Relaxed structures: YP5

A uniaxial stress strained YP5 along [010]. Positive strain is tensile. The atoms and the rest of the lattice relaxed, so that the only stress is the imposed one.

YP5 (P21/m), relaxed in SG4 (VASP):
{"group": "P2_1/m", "cell": {"a": 4.812, "b": 9.318, "c": 5.277, "beta": 103.27}, "sites": [["P", "2e", 0.2675, 0.75, 0.8985], ["P", "4f", 0.2805, 0.0317, 0.4038], ["P", "4f", 0.3801, 0.0931, 0.0396], ["Y", "2e", 0.0124, 0.75, 0.3512]]}

YP5 (P21/m), relaxed in r2SCAN+D3(BJ)-ATM (our DFT code):
{"group": "P2_1/m", "cell": {"a": 4.933, "b": 9.385, "c": 5.344, "beta": 102.44}, "sites": [["P", "2e", 0.2788, 0.75, 0.8949], ["P", "4f", 0.2868, 0.0293, 0.4033], ["P", "4f", 0.3839, 0.0921, 0.0445], ["Y", "2e", 0.0046, 0.75, 0.3484]]}

YP5 (P21/m), -1.6% uniaxial strain along [010], relaxed in HSE06 (our DFT code):
{"group": "P2_1/m", "cell": {"a": 4.973, "b": 9.235, "c": 5.358, "beta": 101.89}, "sites": [["P", "2e", 0.2757, 0.75, 0.8889], ["P", "4f", 0.289, 0.0286, 0.4049], ["P", "4f", 0.3872, 0.093, 0.0472], ["Y", "2e", 0.0015, 0.75, 0.3451]]}

YP5 (P21/m), -1.6% uniaxial strain along [010], relaxed in PBEsol (our DFT code):
{"group": "P2_1/m", "cell": {"a": 4.881, "b": 9.197, "c": 5.312, "beta": 102.7}, "sites": [["P", "2e", 0.264, 0.75, 0.8921], ["P", "4f", 0.2834, 0.0311, 0.4047], ["P", "4f", 0.384, 0.0943, 0.0429], ["Y", "2e", 0.0072, 0.75, 0.3468]]}

YP5 (P21/m), -1.6% uniaxial strain along [010], relaxed in r2SCAN (our DFT code):
{"group": "P2_1/m", "cell": {"a": 4.994, "b": 9.268, "c": 5.381, "beta": 102.09}, "sites": [["P", "2e", 0.2768, 0.75, 0.8909], ["P", "4f", 0.2896, 0.0291, 0.4037], ["P", "4f", 0.3868, 0.0929, 0.0469], ["Y", "2e", 0.002, 0.75, 0.3458]]}

YP5 (P21/m), -1.6% uniaxial strain along [010], relaxed in r2SCAN+D3(BJ)-ATM (our DFT code):
{"group": "P2_1/m", "cell": {"a": 4.958, "b": 9.236, "c": 5.358, "beta": 102.29}, "sites": [["P", "2e", 0.2746, 0.75, 0.892], ["P", "4f", 0.2885, 0.0299, 0.4035], ["P", "4f", 0.386, 0.0931, 0.0459], ["Y", "2e", 0.0036, 0.75, 0.3466]]}

YP5 (P21/m), -0.8% uniaxial strain along [010], relaxed in HSE06 (our DFT code):
{"group": "P2_1/m", "cell": {"a": 4.961, "b": 9.31, "c": 5.351, "beta": 101.96}, "sites": [["P", "2e", 0.2778, 0.75, 0.8904], ["P", "4f", 0.2882, 0.0284, 0.4048], ["P", "4f", 0.3862, 0.0925, 0.0465], ["Y", "2e", 0.002, 0.75, 0.346]]}

YP5 (P21/m), -0.8% uniaxial strain along [010], relaxed in PBEsol (our DFT code):
{"group": "P2_1/m", "cell": {"a": 4.868, "b": 9.272, "c": 5.305, "beta": 102.8}, "sites": [["P", "2e", 0.2665, 0.75, 0.894], ["P", "4f", 0.2825, 0.0308, 0.4045], ["P", "4f", 0.3826, 0.0937, 0.0421], ["Y", "2e", 0.0078, 0.75, 0.348]]}

YP5 (P21/m), -0.8% uniaxial strain along [010], relaxed in r2SCAN (our DFT code):
{"group": "P2_1/m", "cell": {"a": 4.982, "b": 9.343, "c": 5.374, "beta": 102.17}, "sites": [["P", "2e", 0.2789, 0.75, 0.8923], ["P", "4f", 0.2888, 0.0289, 0.4036], ["P", "4f", 0.3857, 0.0924, 0.0463], ["Y", "2e", 0.0026, 0.75, 0.3467]]}

YP5 (P21/m), -0.8% uniaxial strain along [010], relaxed in r2SCAN+D3(BJ)-ATM (our DFT code):
{"group": "P2_1/m", "cell": {"a": 4.945, "b": 9.311, "c": 5.351, "beta": 102.37}, "sites": [["P", "2e", 0.2768, 0.75, 0.8935], ["P", "4f", 0.2876, 0.0296, 0.4034], ["P", "4f", 0.3849, 0.0926, 0.0451], ["Y", "2e", 0.0042, 0.75, 0.3476]]}

YP5 (P21/m), +0.8% uniaxial strain along [010], relaxed in HSE06 (our DFT code):
{"group": "P2_1/m", "cell": {"a": 4.938, "b": 9.46, "c": 5.337, "beta": 102.09}, "sites": [["P", "2e", 0.2815, 0.75, 0.8928], ["P", "4f", 0.2867, 0.0279, 0.4046], ["P", "4f", 0.3845, 0.0917, 0.0454], ["Y", "2e", 0.0027, 0.75, 0.3475]]}

YP5 (P21/m), +0.8% uniaxial strain along [010], relaxed in PBEsol (our DFT code):
{"group": "P2_1/m", "cell": {"a": 4.841, "b": 9.421, "c": 5.292, "beta": 102.96}, "sites": [["P", "2e", 0.2712, 0.75, 0.8972], ["P", "4f", 0.2806, 0.0301, 0.4042], ["P", "4f", 0.3802, 0.0926, 0.0406], ["Y", "2e", 0.0085, 0.75, 0.35]]}

YP5 (P21/m), +0.8% uniaxial strain along [010], relaxed in r2SCAN (our DFT code):
{"group": "P2_1/m", "cell": {"a": 4.957, "b": 9.494, "c": 5.361, "beta": 102.3}, "sites": [["P", "2e", 0.2826, 0.75, 0.8947], ["P", "4f", 0.2873, 0.0284, 0.4034], ["P", "4f", 0.3839, 0.0915, 0.0451], ["Y", "2e", 0.0033, 0.75, 0.3481]]}

YP5 (P21/m), +0.8% uniaxial strain along [010], relaxed in r2SCAN+D3(BJ)-ATM (our DFT code):
{"group": "P2_1/m", "cell": {"a": 4.92, "b": 9.461, "c": 5.338, "beta": 102.51}, "sites": [["P", "2e", 0.2807, 0.75, 0.8962], ["P", "4f", 0.286, 0.0291, 0.4032], ["P", "4f", 0.383, 0.0916, 0.044], ["Y", "2e", 0.0048, 0.75, 0.3491]]}

YP5 (P21/m), +1.6% uniaxial strain along [010], relaxed in HSE06 (our DFT code):
{"group": "P2_1/m", "cell": {"a": 4.926, "b": 9.535, "c": 5.331, "beta": 102.14}, "sites": [["P", "2e", 0.2831, 0.75, 0.8938], ["P", "4f", 0.286, 0.0277, 0.4045], ["P", "4f", 0.3837, 0.0913, 0.0449], ["Y", "2e", 0.0029, 0.75, 0.3481]]}

YP5 (P21/m), +1.6% uniaxial strain along [010], relaxed in PBEsol (our DFT code):
{"group": "P2_1/m", "cell": {"a": 4.828, "b": 9.496, "c": 5.285, "beta": 103.04}, "sites": [["P", "2e", 0.2732, 0.75, 0.8986], ["P", "4f", 0.2797, 0.0297, 0.4041], ["P", "4f", 0.3791, 0.0921, 0.04], ["Y", "2e", 0.0086, 0.75, 0.3507]]}

YP5 (P21/m), +1.6% uniaxial strain along [010], relaxed in r2SCAN (our DFT code):
{"group": "P2_1/m", "cell": {"a": 4.945, "b": 9.569, "c": 5.355, "beta": 102.37}, "sites": [["P", "2e", 0.2842, 0.75, 0.8957], ["P", "4f", 0.2866, 0.0282, 0.4033], ["P", "4f", 0.383, 0.0911, 0.0447], ["Y", "2e", 0.0034, 0.75, 0.3486]]}

YP5 (P21/m), +1.6% uniaxial strain along [010], relaxed in SG4 (VASP):
{"group": "P2_1/m", "cell": {"a": 4.786, "b": 9.466, "c": 5.265, "beta": 103.42}, "sites": [["P", "2e", 0.2721, 0.75, 0.9015], ["P", "4f", 0.2786, 0.0308, 0.4035], ["P", "4f", 0.3776, 0.092, 0.0383], ["Y", "2e", 0.0126, 0.75, 0.353]]}

YP5 (P21/m), +1.6% uniaxial strain along [010], relaxed in r2SCAN+D3(BJ)-ATM (our DFT code):
{"group": "P2_1/m", "cell": {"a": 4.908, "b": 9.536, "c": 5.332, "beta": 102.58}, "sites": [["P", "2e", 0.2823, 0.75, 0.8972], ["P", "4f", 0.2853, 0.0289, 0.4031], ["P", "4f", 0.3821, 0.0912, 0.0435], ["Y", "2e", 0.0049, 0.75, 0.3497]]}

YP5 (P21/m), +1.6% uniaxial strain along [010], other dimensions held, relaxed in HSE06 (our DFT code):
{"group": "P2_1/m", "cell": {"a": 4.949, "b": 9.535, "c": 5.344, "beta": 102.03}, "sites": [["P", "2e", 0.2838, 0.75, 0.8929], ["P", "4f", 0.2868, 0.0275, 0.4047], ["P", "4f", 0.3844, 0.0913, 0.0455], ["Y", "2e", 0.0022, 0.75, 0.3475]]}

YP5 (P21/m), +1.6% uniaxial strain along [010], other dimensions held, relaxed in PBEsol (our DFT code):
{"group": "P2_1/m", "cell": {"a": 4.854, "b": 9.496, "c": 5.298, "beta": 102.88}, "sites": [["P", "2e", 0.274, 0.75, 0.8974], ["P", "4f", 0.2807, 0.0294, 0.4044], ["P", "4f", 0.3799, 0.0921, 0.0409], ["Y", "2e", 0.0071, 0.75, 0.3498]]}

YP5 (P21/m), +1.6% uniaxial strain along [010], other dimensions held, relaxed in r2SCAN (our DFT code):
{"group": "P2_1/m", "cell": {"a": 4.969, "b": 9.569, "c": 5.367, "beta": 102.24}, "sites": [["P", "2e", 0.2849, 0.75, 0.8948], ["P", "4f", 0.2875, 0.0279, 0.4035], ["P", "4f", 0.3837, 0.0911, 0.0453], ["Y", "2e", 0.0026, 0.75, 0.348]]}

YP5 (P21/m), +1.6% uniaxial strain along [010], other dimensions held, relaxed in r2SCAN+D3(BJ)-ATM (our DFT code):
{"group": "P2_1/m", "cell": {"a": 4.932, "b": 9.536, "c": 5.344, "beta": 102.45}, "sites": [["P", "2e", 0.283, 0.75, 0.8962], ["P", "4f", 0.2862, 0.0286, 0.4033], ["P", "4f", 0.3828, 0.0913, 0.0442], ["Y", "2e", 0.004, 0.75, 0.349]]}
